Relaxed structures: Ca2ZrTiO6

In Ca2ZrTiO6, every Ca atom was replaced by Mg, Sr or Pb. Each began in the structure of Ca2ZrTiO6, and the atoms and the lattice relaxed within its symmetry.

Ca2ZrTiO6 (P4/mmm), unstable to distortion according to a learned potential, relaxed in AM05+U (VASP):
{"group": "P4/mmm", "cell": {"a": 4.009, "c": 7.96}, "sites": [["Ca", "2h", 0.5, 0.5, 0.2668], ["O", "2e", 0, 0.5, 0.5], ["O", "2f", 0, 0.5, 0], ["O", "2g", 0, 0, 0.2606], ["Ti", "1b", 0, 0, 0.5], ["Zr", "1a", 0, 0, 0]]}

Ca2ZrTiO6 (P4/mmm), unstable to distortion according to a learned potential, relaxed in revTPSS (VASP):
{"group": "P4/mmm", "cell": {"a": 4.024, "c": 7.988}, "sites": [["Ca", "2h", 0.5, 0.5, 0.2679], ["O", "2e", 0, 0.5, 0.5], ["O", "2f", 0, 0.5, 0], ["O", "2g", 0, 0, 0.2616], ["Ti", "1b", 0, 0, 0.5], ["Zr", "1a", 0, 0, 0]]}

Mg2ZrTiO6 (P4/mmm), unstable to distortion according to a learned potential, relaxed in r2SCAN (VASP):
{"group": "P4/mmm", "cell": {"a": 3.973, "c": 7.88}, "sites": [["Mg", "2h", 0.5, 0.5, 0.2836], ["O", "2e", 0, 0.5, 0.5], ["O", "2f", 0, 0.5, 0], ["O", "2g", 0, 0, 0.2643], ["Ti", "1b", 0, 0, 0.5], ["Zr", "1a", 0, 0, 0]]}

Mg2ZrTiO6 (P4/mmm), unstable to distortion according to a learned potential, relaxed in AM05+U (VASP):
{"group": "P4/mmm", "cell": {"a": 3.978, "c": 7.895}, "sites": [["Mg", "2h", 0.5, 0.5, 0.2786], ["O", "2e", 0, 0.5, 0.5], ["O", "2f", 0, 0.5, 0], ["O", "2g", 0, 0, 0.2622], ["Ti", "1b", 0, 0, 0.5], ["Zr", "1a", 0, 0, 0]]}

Mg2ZrTiO6 (P4/mmm), unstable to distortion according to a learned potential, relaxed in revTPSS (VASP):
{"group": "P4/mmm", "cell": {"a": 3.991, "c": 7.917}, "sites": [["Mg", "2h", 0.5, 0.5, 0.281], ["O", "2e", 0, 0.5, 0.5], ["O", "2f", 0, 0.5, 0], ["O", "2g", 0, 0, 0.2633], ["Ti", "1b", 0, 0, 0.5], ["Zr", "1a", 0, 0, 0]]}

Sr2ZrTiO6 (P4/mmm), unstable to distortion according to a learned potential, relaxed in AM05+U (VASP):
{"group": "P4/mmm", "cell": {"a": 4.051, "c": 8.043}, "sites": [["O", "2e", 0, 0.5, 0.5], ["O", "2f", 0, 0.5, 0], ["O", "2g", 0, 0, 0.26], ["Sr", "2h", 0.5, 0.5, 0.2621], ["Ti", "1b", 0, 0, 0.5], ["Zr", "1a", 0, 0, 0]]}

Sr2ZrTiO6 (P4/mmm), unstable to distortion according to a learned potential, relaxed in revTPSS (VASP):
{"group": "P4/mmm", "cell": {"a": 4.064, "c": 8.067}, "sites": [["O", "2e", 0, 0.5, 0.5], ["O", "2f", 0, 0.5, 0], ["O", "2g", 0, 0, 0.2611], ["Sr", "2h", 0.5, 0.5, 0.2633], ["Ti", "1b", 0, 0, 0.5], ["Zr", "1a", 0, 0, 0]]}

Pb2ZrTiO6 (P4/mmm), unstable to distortion according to a learned potential, relaxed in AM05+U (VASP):
{"group": "P4/mmm", "cell": {"a": 4.059, "c": 8.047}, "sites": [["O", "2e", 0, 0.5, 0.5], ["O", "2f", 0, 0.5, 0], ["O", "2g", 0, 0, 0.261], ["Pb", "2h", 0.5, 0.5, 0.2626], ["Ti", "1b", 0, 0, 0.5], ["Zr", "1a", 0, 0, 0]]}

Pb2ZrTiO6 (P4/mmm), unstable to distortion according to a learned potential, relaxed in revTPSS (VASP):
{"group": "P4/mmm", "cell": {"a": 4.078, "c": 8.083}, "sites": [["O", "2e", 0, 0.5, 0.5], ["O", "2f", 0, 0.5, 0], ["O", "2g", 0, 0, 0.262], ["Pb", "2h", 0.5, 0.5, 0.2634], ["Ti", "1b", 0, 0, 0.5], ["Zr", "1a", 0, 0, 0]]}

Sr2ZrTiO6 (P4/mmm), held on the lattice of Ca2ZrTiO6, relaxed in r2SCAN (VASP):
{"group": "P4/mmm", "cell": {"a": 4.009, "c": 7.951}, "sites": [["O", "2e", 0, 0.5, 0.5], ["O", "2f", 0, 0.5, 0], ["O", "2g", 0, 0, 0.2614], ["Sr", "2h", 0.5, 0.5, 0.2628], ["Ti", "1b", 0, 0, 0.5], ["Zr", "1a", 0, 0, 0]]}

Sr2ZrTiO6 (P4/mmm), held on the lattice of Ca2ZrTiO6, relaxed in AM05+U (VASP):
{"group": "P4/mmm", "cell": {"a": 4.009, "c": 7.96}, "sites": [["O", "2e", 0, 0.5, 0.5], ["O", "2f", 0, 0.5, 0], ["O", "2g", 0, 0, 0.2598], ["Sr", "2h", 0.5, 0.5, 0.2614], ["Ti", "1b", 0, 0, 0.5], ["Zr", "1a", 0, 0, 0]]}

Sr2ZrTiO6 (P4/mmm), held on the lattice of Ca2ZrTiO6, relaxed in revTPSS (VASP):
{"group": "P4/mmm", "cell": {"a": 4.024, "c": 7.988}, "sites": [["O", "2e", 0, 0.5, 0.5], ["O", "2f", 0, 0.5, 0], ["O", "2g", 0, 0, 0.2608], ["Sr", "2h", 0.5, 0.5, 0.2625], ["Ti", "1b", 0, 0, 0.5], ["Zr", "1a", 0, 0, 0]]}
